Relaxed structures: BaO2

In BaO2, every O atom was replaced by S or Se. Each began in the structure of BaO2, and the atoms and the lattice relaxed within its symmetry.

BaS2 (I4/mmm), unstable to distortion according to a learned potential, relaxed in PBEsol (VASP):
{"group": "I4/mmm", "cell": {"a": 4.255, "c": 9.034}, "sites": [["Ba", "2a", 0, 0, 0], ["S", "4e", 0, 0, 0.3836]]}

BaSe2 (I4/mmm), unstable to distortion according to a learned potential, relaxed in optB88-vdW (CP2K):
{"group": "I4/mmm", "cell": {"a": 4.444, "c": 10.134}, "sites": [["Ba", "2a", 0, 0, 0], ["Se", "4e", 0, 0, 0.3789]]}
